Relaxed structures: AlAs

In AlAs, one Al atom in 18 was replaced by Cr or Bi. All runs used one cell of 36 atoms, in which the atoms and the lattice relaxed.

Cr substituting for Al in AlAs (P63/mmc), 1 in 18, spin-polarized, relaxed in r2SCAN (our DFT code):
{"group": "R-3m", "cell": {"a": 11.282, "c": 17.641}, "sites": [["Al", "3b", 0, 0, 0.5], ["Al", "6c", 0, 0, 0.1652], ["Al", "6c", 0, 0, 0.3331], ["Al", "18f", 0, 0.3333, 0], ["Al", "18g", 0, 0.3334, 0.5], ["As", "18h", 0.1107, 0.5554, 0.5848], ["As", "18h", 0.1109, 0.2217, 0.5836], ["As", "18h", 0.111, 0.2219, 0.2491], ["Cr", "3a", 0, 0, 0]]}

Cr substituting for Al in AlAs (P63/mmc), 1 in 18, spin-polarized, relaxed in PBEsol (our DFT code):
{"group": "R-3m", "cell": {"a": 11.24, "c": 17.644}, "sites": [["Al", "3b", 0, 0, 0.5], ["Al", "6c", 0, 0, 0.1635], ["Al", "6c", 0, 0, 0.3329], ["Al", "18f", 0, 0.3347, 0], ["Al", "18g", 0, 0.3344, 0.5], ["As", "18h", 0.1104, 0.2208, 0.2484], ["As", "18h", 0.1108, 0.2217, 0.5836], ["As", "18h", 0.1109, 0.2219, 0.9198], ["Cr", "3a", 0, 0, 0]]}

Bi substituting for Al in AlAs (P63/mmc), 1 in 18, relaxed in r2SCAN (our DFT code):
{"group": "R-3m", "cell": {"a": 11.345, "c": 18.065}, "sites": [["Al", "3b", 0, 0, 0.5], ["Al", "6c", 0, 0, 0.1735], ["Al", "6c", 0, 0, 0.3347], ["Al", "18f", 0, 0.334, 0], ["Al", "18g", 0, 0.3265, 0.5], ["As", "18h", 0.1006, 0.5503, 0.5762], ["As", "18h", 0.1089, 0.5544, 0.9183], ["As", "18h", 0.1108, 0.2216, 0.5837], ["Bi", "3a", 0, 0, 0]]}

Bi substituting for Al in AlAs (P63/mmc), 1 in 18, relaxed in PBEsol (our DFT code):
{"group": "R-3m", "cell": {"a": 11.29, "c": 18.131}, "sites": [["Al", "3b", 0, 0, 0.5], ["Al", "6c", 0, 0, 0.1722], ["Al", "6c", 0, 0, 0.3336], ["Al", "18f", 0, 0.3329, 0], ["Al", "18g", 0, 0.3249, 0.5], ["As", "18h", 0.0997, 0.5498, 0.5759], ["As", "18h", 0.1086, 0.5543, 0.918], ["As", "18h", 0.1105, 0.221, 0.5843], ["Bi", "3a", 0, 0, 0]]}

Bi substituting for Al in AlAs (P63/mmc), 1 in 18, relaxed in OFR2 (VASP):
{"group": "R-3m", "cell": {"a": 11.312, "c": 18.078}, "sites": [["Al", "3b", 0, 0, 0.5], ["Al", "6c", 0, 0, 0.1727], ["Al", "6c", 0, 0, 0.334], ["Al", "18f", 0, 0.3336, 0], ["Al", "18g", 0, 0.3258, 0.5], ["As", "18h", 0.1004, 0.5502, 0.5762], ["As", "18h", 0.1088, 0.5544, 0.918], ["As", "18h", 0.1107, 0.2213, 0.584], ["Bi", "3a", 0, 0, 0]]}
